Computed properties of TaNb3Co4Si4 (P-43m)

This crystal was built from NbCoSi (F-43m) by replacing 25% of the Nb by Ta in an ordered pattern.

Our DFT code relaxed the cell in HSE06, with our DFT code's soft PAW datasets, plane waves to 420 eV, Gaussian smearing of 0.02 eV. A copy was also relaxed with r2SCAN (our DFT code), the machine-learned potential SevenNet-0 and the hybrid M06-SX (VASP).

Computing times, on virtual CPUs of a shared AMD EPYC server
Method | k-points | One run
HSE06 (our DFT code) | 4×4×4 | 88 s on 2 CPUs
r2SCAN (our DFT code) | 4×4×4 | 28 s on 1 CPU
r2SCAN (our DFT code, second run) | 4×4×4 | 23 s on 1 CPU
M06-SX (VASP) | 3×3×3 | not given
SevenNet-0 | n/a | under 1 s on 1 CPU
One run is the wall time to compute the 12-atom cell from scratch, at fixed geometry with those k-points, plus any analysis of its bands, orbitals and charges, which differs between methods. Semilocal runs correct the energies, forces and stresses of M06-SX (VASP) for a coarse k-mesh, and a single run's time leaves them out.

The properties listed below are for a state with no moment on Co. M06-SX is a screened hybrid meta-GGA of the Minnesota family, meant for both molecules and solids.

Property | Method and value
Band gap (eV) | HSE06 gives 1.60, r2SCAN gives 1.10, M06-SX gives 1.85
Formation energy (eV/atom) | HSE06 gives −0.545, r2SCAN gives −0.631, SevenNet-0 gives −0.499
Volume per atom (Å³) | HSE06 gives 14.39, r2SCAN gives 14.62, SevenNet-0 gives 14.98, M06-SX gives 14.35
Bulk modulus (GPa) | SevenNet-0 gives 204
Harmonic-mean electron mass (m_e) | r2SCAN gives 0.236, M06-SX gives 1.113
Harmonic-mean hole mass (m_e) | M06-SX gives 0.62
Shear modulus (GPa) | SevenNet-0 gives 41
Debye temperature from elasticity (K) | SevenNet-0 gives 322

In HSE06 the gap is indirect. GAM in the program VASP disagrees on the shear modulus, giving 124 GPa. LDA in the program VASP disagrees on the shear modulus, giving 119 GPa.

At 0 K, HSE06 finds no imaginary vibration at the zone centre.

{"space_group": "P-43m (No. 215)", "abc_angstrom": [5.569, 5.569, 5.569], "angles": [90, 90, 90], "sites": [["Si", "1b", 0.5, 0.5, 0.5], ["Si", "3d", 0, 0, 0.5], ["Co", "4e", 0.2503, 0.2503, 0.7497], ["Ta", "1a", 0, 0, 0], ["Nb", "3c", 0, 0.5, 0.5]]}